Relaxed structures: BeSnPAs

In BeSnPAs, every Sn atom was replaced by Ge or Pb. Each began in the structure of BeSnPAs, and the atoms and the lattice relaxed within its symmetry.

BeSnPAs (I212121), relaxed in r2SCAN:
{"group": "I2_12_12_1", "cell": {"a": 5.507, "b": 5.51, "c": 11.087}, "sites": [["As", "4a", 0.1929, 0.5, 0.25], ["Be", "4c", 0, 0.25, 0.1179], ["P", "4b", 0.25, 0.0473, 0], ["Sn", "4c", 0, 0.25, 0.6233]]}

BeGePAs (I212121), relaxed in r2SCAN:
{"group": "I2_12_12_1", "cell": {"a": 5.283, "b": 5.297, "c": 10.629}, "sites": [["As", "4a", 0.2181, 0.5, 0.25], ["Be", "4c", 0, 0.25, 0.1183], ["Ge", "4c", 0, 0.25, 0.6221], ["P", "4b", 0.25, 0.0223, 0]]}

BeGePAs (I212121), relaxed in PBEsol:
{"group": "I2_12_12_1", "cell": {"a": 5.259, "b": 5.275, "c": 10.599}, "sites": [["As", "4a", 0.2142, 0.5, 0.25], ["Be", "4c", 0, 0.25, 0.1178], ["Ge", "4c", 0, 0.25, 0.6222], ["P", "4b", 0.25, 0.025, 0]]}

BePbPAs (I212121), relaxed in PBEsol:
{"group": "I2_12_12_1", "cell": {"a": 5.547, "b": 5.556, "c": 11.252}, "sites": [["As", "4b", 0.25, 0.4212, 0.5], ["Be", "4c", 0, 0.25, 0.634], ["P", "4a", 0.1861, 0, 0.75], ["Pb", "4c", 0, 0.25, 0.1253]]}

BePbPAs (I212121), held on the lattice of BeSnPAs, relaxed in r2SCAN:
{"group": "I2_12_12_1", "cell": {"a": 5.507, "b": 5.51, "c": 11.087}, "sites": [["As", "4a", 0.1741, 0.5, 0.25], ["Be", "4c", 0, 0.25, 0.1169], ["P", "4b", 0.25, 0.0633, 0], ["Pb", "4c", 0, 0.25, 0.6244]]}

BePbPAs (I212121), held on the lattice of BeSnPAs, relaxed in PBEsol:
{"group": "I2_12_12_1", "cell": {"a": 5.472, "b": 5.476, "c": 11.039}, "sites": [["As", "4a", 0.1686, 0.5, 0.25], ["Be", "4c", 0, 0.25, 0.1161], ["P", "4b", 0.25, 0.0657, 0], ["Pb", "4c", 0, 0.25, 0.6248]]}
